Orthorhombic CaZn2O3 from first principles

CaZn2O3 was modelled from CaCu2O3 (Pmmn) by replacing Cu by Zn.

Method
We optimised the atoms and lattice with plane-wave r2SCAN in VASP, keeping the symmetry. We then ran the hybrid HSE06 (VASP) on the result. For comparison we relaxed it with PBEsol (VASP) and the machine-learned potential PET-OMat-S.

Computing times, on virtual CPUs of a shared Intel Xeon server
Method | k-points | One run
r2SCAN (VASP) | 8×3×10 | not given
r2SCAN (GPAW) | 8×3×10 | 27 min on 8 CPUs
PBEsol (VASP) | 8×3×10 | not given
HSE06 (VASP) | 5×2×5 | not given
HSE06+BSE (VASP) | 6×3×7 | not given
PET-OMat-S | n/a | under 1 s on 1 CPU
One run is the wall time to compute the 12-atom cell from scratch, at fixed geometry with those k-points, plus any analysis of its bands, orbitals and charges, which differs between methods. The time of a method with +BSE in its name includes its semilocal bands and screening, but not the run whose gap it borrows.

The cell's proportions changed by 22% as it relaxed.

Structure
Orthorhombic, Pmmn (No. 59, origin choice 1), with a = 4.461 Å, b = 9.650 Å, c = 3.209 Å
O 2b (1/2, 0, 0.029), 4e (0, 0.185, 0.721)
Ca 2a (0, 0, 0.229)
Zn 4e (0, 0.319, 0.240)

Ca has 6 O at 2.32 to 2.42 Å; Zn has 5 O at 1.95 to 2.23 Å.

Properties
Band gap (eV): r2SCAN gives 2.33, HSE06 gives 3.42, PBEsol gives 1.76
Formation energy (eV/atom): r2SCAN gives −2.107, PBEsol gives −1.941
Volume per atom (Å³): r2SCAN gives 11.51, PBEsol gives 11.40, PET-OMat-S gives 11.92
Bulk modulus (GPa): PET-OMat-S gives 109
Harmonic-mean electron mass (m_e): r2SCAN gives 0.312, PBEsol gives 0.293

In r2SCAN the gap is indirect; the valence edge is mainly O p and Zn d; the conduction edge is mainly Zn s and O s. Excitons were added by the Bethe-Salpeter equation (HSE06+BSE, in VASP), on r2SCAN bands moved rigidly to the gap of HSE06. The equation's k-mesh and limited bands can put its refractive index 5% off, or 10% near the absorption edge. HSE06's gap is often 1 to 3 eV too narrow in a wide-gap crystal, and about 1 eV in a thin film, which puts the excitons too low by as much, and an index up to 15% too high. In HSE06+BSE, the mean refractive index at 589 nm is 2.11.

Stability
At 0 K, PET-OMat-S finds no imaginary vibration in a supercell of 48 atoms.